Relaxed structures: ZnSnBi2

A uniaxial stress strained ZnSnBi2 along [001]. Positive strain is tensile. Indices refer to the conventional cell of the ordered crystal (Pmmn). The atoms and the rest of the lattice relaxed, so that the only stress is the imposed one.

ZnSnBi2 (Pmmn), -2% uniaxial strain along [001], relaxed in r2SCAN (VASP):
{"group": "Pmmn", "origin": 2, "cell": {"a": 3.462, "b": 6.096, "c": 10.381}, "sites": [["Bi", "2b", 0.25, 0.75, 0.3478], ["Bi", "2b", 0.25, 0.75, 0.886], ["Sn", "2a", 0.25, 0.25, 0.3826], ["Zn", "2a", 0.25, 0.25, 0.8844]]}

ZnSnBi2 (Pmmn), -2% uniaxial strain along [001], relaxed in PBEsol (VASP):
{"group": "Pmmn", "origin": 2, "cell": {"a": 3.391, "b": 5.969, "c": 10.485}, "sites": [["Bi", "2b", 0.25, 0.75, 0.3363], ["Bi", "2b", 0.25, 0.75, 0.8778], ["Sn", "2a", 0.25, 0.25, 0.3965], ["Zn", "2a", 0.25, 0.25, 0.8949]]}

ZnSnBi2 (Pmmn), -1% uniaxial strain along [001], relaxed in r2SCAN (VASP):
{"group": "Pmmn", "origin": 2, "cell": {"a": 3.437, "b": 6.09, "c": 10.487}, "sites": [["Bi", "2b", 0.25, 0.75, 0.3477], ["Bi", "2b", 0.25, 0.75, 0.8855], ["Sn", "2a", 0.25, 0.25, 0.3832], ["Zn", "2a", 0.25, 0.25, 0.8848]]}

ZnSnBi2 (Pmmn), -1% uniaxial strain along [001], relaxed in PBEsol (VASP):
{"group": "Pmmn", "origin": 2, "cell": {"a": 3.366, "b": 5.952, "c": 10.592}, "sites": [["Bi", "2b", 0.25, 0.75, 0.3338], ["Bi", "2b", 0.25, 0.75, 0.8761], ["Sn", "2a", 0.25, 0.25, 0.399], ["Zn", "2a", 0.25, 0.25, 0.8975]]}

ZnSnBi2 (Pmmn), +1% uniaxial strain along [001], relaxed in r2SCAN (VASP):
{"group": "Pmmn", "origin": 2, "cell": {"a": 3.391, "b": 6.076, "c": 10.699}, "sites": [["Bi", "2b", 0.25, 0.75, 0.3466], ["Bi", "2b", 0.25, 0.75, 0.8841], ["Sn", "2a", 0.25, 0.25, 0.385], ["Zn", "2a", 0.25, 0.25, 0.8866]]}

ZnSnBi2 (Pmmn), +1% uniaxial strain along [001], relaxed in PBEsol (VASP):
{"group": "Pmmn", "origin": 2, "cell": {"a": 3.322, "b": 5.922, "c": 10.806}, "sites": [["Bi", "2b", 0.25, 0.75, 0.3313], ["Bi", "2b", 0.25, 0.75, 0.875], ["Sn", "2a", 0.25, 0.25, 0.4018], ["Zn", "2a", 0.25, 0.25, 0.9]]}

ZnSnBi2 (Pmmn), +2% uniaxial strain along [001], relaxed in r2SCAN (VASP):
{"group": "Pmmn", "origin": 2, "cell": {"a": 3.366, "b": 6.072, "c": 10.804}, "sites": [["Bi", "2b", 0.25, 0.75, 0.3464], ["Bi", "2b", 0.25, 0.75, 0.884], ["Sn", "2a", 0.25, 0.25, 0.385], ["Zn", "2a", 0.25, 0.25, 0.8867]]}

ZnSnBi2 (Pmmn), +2% uniaxial strain along [001], relaxed in PBEsol (VASP):
{"group": "Pmmn", "origin": 2, "cell": {"a": 3.299, "b": 5.907, "c": 10.913}, "sites": [["Bi", "2b", 0.25, 0.75, 0.3297], ["Bi", "2b", 0.25, 0.75, 0.8743], ["Sn", "2a", 0.25, 0.25, 0.4031], ["Zn", "2a", 0.25, 0.25, 0.9016]]}

ZnSnBi2 (Pmmn), +2% uniaxial strain along [001], other dimensions held, relaxed in r2SCAN (VASP):
{"group": "Pmmn", "origin": 2, "cell": {"a": 3.413, "b": 6.084, "c": 10.804}, "sites": [["Bi", "2b", 0.25, 0.75, 0.3464], ["Bi", "2b", 0.25, 0.75, 0.8834], ["Sn", "2a", 0.25, 0.25, 0.3862], ["Zn", "2a", 0.25, 0.25, 0.8871]]}

ZnSnBi2 (Pmmn), +2% uniaxial strain along [001], other dimensions held, relaxed in PBEsol (VASP):
{"group": "Pmmn", "origin": 2, "cell": {"a": 3.343, "b": 5.937, "c": 10.913}, "sites": [["Bi", "2b", 0.25, 0.75, 0.3311], ["Bi", "2b", 0.25, 0.75, 0.8749], ["Sn", "2a", 0.25, 0.25, 0.4027], ["Zn", "2a", 0.25, 0.25, 0.9009]]}
